Computed properties of BeCdSn2Sb4 (I-4)

BeCdSn2Sb4 was modelled from BeCdSn2As4 (I-4) by replacing As by Sb.

Method
r2SCAN: meta-GGA DFT, gave the structure
HSE06: hybrid DFT, relaxed for itself
PBEsol: plane-wave DFT, relaxed for itself
PET-OMAD-S: machine-learned potential, relaxed for itself

Computing times, on virtual CPUs of a shared AMD EPYC server
Method | k-points | One run
r2SCAN | 9×9×9 | 2.6 min on 2 CPUs
PBEsol | 9×9×9 | 4.2 min on 1 CPU
HSE06 | 9×9×9 | 84 s on 16 CPUs
PET-OMAD-S | n/a | under 1 s on 1 CPU
One run is the wall time to compute the 8-atom cell from scratch, at fixed geometry with those k-points, plus any analysis of its bands, orbitals and charges, which differs between methods.

Spin-orbit coupling is left out of the properties listed below, though the crystal holds Sb.

Properties
Property | Method and value
Band gap (eV) | r2SCAN gives 0.24, HSE06 gives 0.53, PBEsol gives 0.00
Formation energy (eV/atom) | r2SCAN gives −0.045, HSE06 gives −0.056, PBEsol gives 0.034, PET-OMAD-S gives 0.028
Volume per atom (Å³) | r2SCAN gives 31.40, HSE06 gives 31.19, PBEsol gives 30.73, PET-OMAD-S gives 30.64
Bulk modulus (GPa) | PET-OMAD-S gives 44
Harmonic-mean electron mass (m_e) | HSE06 gives 0.170
Harmonic-mean hole mass (m_e) | HSE06 gives 0.10

Stability
At 0 K, r2SCAN finds no imaginary vibration at the zone centre.

Structure
data_BeCdSn2Sb4
_symmetry_space_group_name_H-M 'I-4'
_symmetry_Int_Tables_number 82
_cell_length_a 6.292
_cell_length_b 6.292
_cell_length_c 12.69
_cell_angle_alpha 90
_cell_angle_beta 90
_cell_angle_gamma 90
loop_
_atom_site_label
_atom_site_fract_x
_atom_site_fract_y
_atom_site_fract_z
Be1 0 0 0
Sb1 0.2269 0.2227 0.1161
Cd1 0.5 0 0.25
Sn1 0 0 0.5
Sn2 0 0.5 0.25

Be has 4 Sb at 2.48 Å; Cd has 4 Sb at 2.79 Å; Sn has 4 Sb at 2.82 to 2.86 Å.